Relaxed structures: BaLaNO

Films of BaLaNO with (100) faces were cut to different thicknesses. Each has the bulk's composition, and bare surfaces. Indices refer to the conventional cell of the ordered crystal (Pca21). The in-plane lattice was held at the bulk's, and all atoms relaxed.

BaLaNO (Pca21), relaxed in PBEsol:
{"group": "Pca2_1", "cell": {"a": 7.383, "b": 8.552, "c": 5.793}, "sites": [["Ba", "4a", 0.0839, 0.1318, 0.016], ["La", "4a", 0.0855, 0.6182, 0.0123], ["N", "4a", 0.0951, 0.6077, 0.5977], ["O", "4a", 0.068, 0.1397, 0.5633]]}

BaLaNO (Pca21), relaxed in r2SCAN+D3(BJ) (doubtful: it relaxed to a cell whose proportions differ from the given one's by over 8%):
{"group": "Pca2_1", "cell": {"a": 7.527, "b": 8.693, "c": 5.649}, "sites": [["Ba", "4a", 0.0847, 0.1311, 0.0282], ["La", "4a", 0.0861, 0.6179, 0.0201], ["N", "4a", 0.0947, 0.6076, 0.5888], ["O", "4a", 0.0678, 0.1402, 0.5522]]}

The (100) surface of BaLaNO (Pca21), 3.7 Å film, relaxed in HSE06:
8
Lattice="8.5356 0 0 0 6.0076 0 0 0 14.4043" pbc="T T F"
Ba 7.44 3.062 6.447
La 3.245 3.087 6.543
N 3.334 5.289 7.048
O 7.341 5.448 7.067
O 1.194 2.444 7.337
N 5.202 2.285 7.356
La 5.29 0.083 7.862
Ba 1.096 0.058 7.958

The (100) surface of BaLaNO (Pca21), 3.7 Å film, relaxed in PBEsol:
8
Lattice="8.5517 0 0 0 5.7935 0 0 0 14.4043" pbc="T T F"
Ba 7.455 2.886 6.436
La 3.249 2.922 6.52
N 3.341 5.157 6.986
O 7.353 5.319 7.005
N 5.211 2.26 7.418
O 1.199 2.422 7.399
La 5.303 0.025 7.884
Ba 1.096 5.783 7.969

The (100) surface of BaLaNO (Pca21), 3.7 Å film, relaxed in r2SCAN:
8
Lattice="8.7051 0 0 0 5.7175 0 0 0 14.4043" pbc="T T F"
Ba 7.59 2.785 6.436
La 3.311 2.844 6.536
N 3.405 5.13 6.939
O 7.484 5.312 6.958
O 1.221 2.453 7.446
N 5.3 2.271 7.466
La 5.394 5.702 7.868
Ba 1.115 5.643 7.968

The (100) surface of BaLaNO (Pca21), 3.7 Å film, relaxed in r2SCAN+D3(BJ):
8
Lattice="8.6937 0 0 0 5.6471 0 0 0 14.4043" pbc="T T F"
Ba 7.582 2.713 6.424
La 3.306 2.782 6.529
N 3.401 5.096 6.916
O 7.474 5.281 6.936
N 5.293 2.272 7.488
O 1.22 2.458 7.468
La 5.387 5.606 7.875
Ba 1.112 5.536 7.981

The (100) surface of BaLaNO (Pca21), 7.4 Å film, relaxed in HSE06:
16
Lattice="8.5356 0 0 0 6.0076 0 0 0 18.0955" pbc="T T F"
Ba 7.412 3.026 6.54
La 3.266 3.048 6.633
N 3.351 5.196 6.852
O 7.331 5.391 6.963
O 1.177 2.665 7.626
N 5.209 2.476 7.79
Ba 1.107 5.991 7.844
La 5.288 5.977 7.892
La 5.288 2.973 10.203
Ba 1.107 2.987 10.252
N 5.209 5.479 10.305
O 1.177 5.669 10.47
O 7.331 2.388 11.132
N 3.351 2.193 11.243
La 3.266 0.044 11.462
Ba 7.412 0.022 11.556

The (100) surface of BaLaNO (Pca21), 7.4 Å film, relaxed in PBEsol:
16
Lattice="8.5517 0 0 0 5.7935 0 0 0 18.0955" pbc="T T F"
Ba 7.432 2.858 6.511
La 3.266 2.893 6.612
N 3.349 5.052 6.841
O 7.347 5.233 6.909
O 1.182 2.63 7.625
N 5.222 2.451 7.784
Ba 1.102 5.725 7.85
La 5.307 5.726 7.883
Ba 1.102 2.828 10.246
La 5.307 2.829 10.212
N 5.222 5.348 10.312
O 1.182 5.527 10.47
O 7.347 2.336 11.187
N 3.349 2.156 11.255
La 3.266 5.789 11.483
Ba 7.432 5.754 11.585

The (100) surface of BaLaNO (Pca21), 7.4 Å film, relaxed in r2SCAN:
16
Lattice="8.7051 0 0 0 5.7175 0 0 0 18.0955" pbc="T T F"
Ba 7.565 2.778 6.459
La 3.331 2.834 6.574
N 3.415 5.02 6.774
O 7.475 5.225 6.846
O 1.204 2.616 7.595
N 5.312 2.451 7.761
Ba 1.118 5.603 7.826
La 5.401 5.612 7.853
La 5.401 2.754 10.242
Ba 1.118 2.745 10.27
N 5.312 5.31 10.335
O 1.204 5.475 10.5
O 7.475 2.366 11.25
N 3.415 2.161 11.322
La 3.331 5.693 11.521
Ba 7.565 5.636 11.636

The (100) surface of BaLaNO (Pca21), 7.4 Å film, relaxed in r2SCAN+D3(BJ):
16
Lattice="8.6937 0 0 0 5.6471 0 0 0 18.0955" pbc="T T F"
Ba 7.556 2.719 6.429
La 3.327 2.784 6.553
N 3.408 4.98 6.756
O 7.466 5.19 6.815
O 1.202 2.59 7.58
N 5.306 2.444 7.751
Ba 1.113 5.515 7.831
La 5.396 5.524 7.849
La 5.396 2.7 10.247
Ba 1.113 2.691 10.265
N 5.306 5.267 10.345
O 1.202 5.414 10.516
N 3.408 2.156 11.339
O 7.466 2.366 11.281
La 3.327 5.607 11.543
Ba 7.556 5.542 11.666

The (100) surface of BaLaNO (Pca21), 11.1 Å film, relaxed in HSE06:
24
Lattice="8.5356 0 0 0 6.0076 0 0 0 21.7868" pbc="T T F"
La 3.282 3.022 6.636
Ba 7.412 3.006 6.571
N 3.369 5.164 6.808
O 7.345 5.368 6.98
O 1.192 2.65 7.649
Ba 1.133 5.963 7.827
N 5.203 2.464 7.853
La 5.287 5.948 7.897
Ba 1.116 3.006 10.258
La 5.278 3.018 10.259
N 5.194 5.415 10.259
O 1.197 5.632 10.424
O 7.338 2.629 11.363
La 3.258 0.014 11.527
Ba 7.419 0.002 11.529
N 3.342 2.411 11.528
La 3.248 2.945 13.89
N 3.332 5.468 13.934
Ba 7.403 2.959 13.96
O 7.343 5.654 14.138
O 1.19 2.364 14.807
N 5.167 2.16 14.978
Ba 1.124 0.002 15.216
La 5.254 0.018 15.151

The (100) surface of BaLaNO (Pca21), 11.1 Å film, relaxed in PBEsol:
24
Lattice="8.5517 0 0 0 5.7935 0 0 0 21.7868" pbc="T T F"
Ba 7.418 2.841 6.537
La 3.27 2.873 6.603
N 3.354 5.029 6.791
O 7.343 5.213 6.918
O 1.188 2.622 7.638
N 5.202 2.45 7.833
Ba 1.113 5.704 7.824
La 5.291 5.7 7.883
Ba 1.113 2.841 10.248
La 5.297 2.863 10.26
N 5.209 5.255 10.261
O 1.192 5.462 10.414
O 7.36 2.566 11.373
N 3.343 2.358 11.526
Ba 7.439 5.737 11.539
La 3.255 5.76 11.527
La 3.261 2.803 13.903
Ba 7.438 2.808 13.963
N 3.35 5.347 13.953
O 7.363 5.518 14.149
O 1.209 2.316 14.869
N 5.198 2.132 14.996
Ba 1.134 5.738 15.25
La 5.282 5.769 15.184

The (100) surface of BaLaNO (Pca21), 11.1 Å film, relaxed in r2SCAN:
24
Lattice="8.7051 0 0 0 5.7175 0 0 0 21.7868" pbc="T T F"
La 3.334 2.819 6.527
Ba 7.552 2.767 6.453
N 3.419 4.997 6.686
O 7.472 5.206 6.826
O 1.212 2.613 7.578
N 5.291 2.455 7.772
Ba 1.133 5.588 7.766
La 5.383 5.592 7.82
Ba 1.132 2.744 10.236
La 5.387 2.789 10.247
N 5.295 5.21 10.244
O 1.22 5.43 10.41
O 7.485 2.572 11.377
N 3.41 2.351 11.543
La 3.318 5.648 11.54
Ba 7.573 5.603 11.551
La 3.322 2.733 13.966
Ba 7.572 2.729 14.021
N 3.414 5.313 14.015
O 7.493 5.472 14.209
O 1.233 2.347 14.96
N 5.286 2.138 15.101
Ba 1.153 5.626 15.334
La 5.371 5.678 15.26

The (100) surface of BaLaNO (Pca21), 11.1 Å film, relaxed in r2SCAN+D3(BJ):
24
Lattice="8.6937 0 0 0 5.6471 0 0 0 21.7868" pbc="T T F"
Ba 7.557 2.71 6.423
La 3.343 2.771 6.501
N 3.427 4.959 6.663
O 7.478 5.173 6.795
O 1.224 2.591 7.56
N 5.297 2.452 7.758
Ba 1.142 5.504 7.764
La 5.392 5.505 7.813
Ba 1.126 2.685 10.223
La 5.382 2.732 10.242
N 5.293 5.162 10.246
O 1.218 5.372 10.412
O 7.475 2.548 11.375
N 3.401 2.338 11.54
La 3.312 5.556 11.545
Ba 7.567 5.509 11.564
La 3.302 2.682 13.974
Ba 7.551 2.68 14.023
N 3.397 5.276 14.029
O 7.469 5.414 14.227
O 1.216 2.35 14.992
N 5.266 2.135 15.124
La 5.35 5.594 15.286
Ba 1.137 5.534 15.364
